Relaxed structures: In6GaAlN8

In In6GaAlN8, every In atom was replaced by Sc or Y. Each began in the structure of In6GaAlN8, and the atoms and the lattice relaxed within its symmetry.

Y6GaAlN8 (P3m1), held on the lattice of In6GaAlN8, relaxed in PBEsol (VASP):
{"group": "P3m1", "cell": {"a": 6.866, "c": 5.568}, "sites": [["Al", "1a", 0, 0, 0.9974], ["Ga", "1b", "1/3", "2/3", 0.4965], ["N", "1a", 0, 0, 0.3294], ["N", "1b", "1/3", "2/3", 0.8375], ["N", "3d", 0.0241, 0.5121, 0.3927], ["N", "3d", 0.3014, 0.1507, 0.8941], ["Y", "3d", 0.0085, 0.5042, 0.9961], ["Y", "3d", 0.3219, 0.161, 0.4968]]}
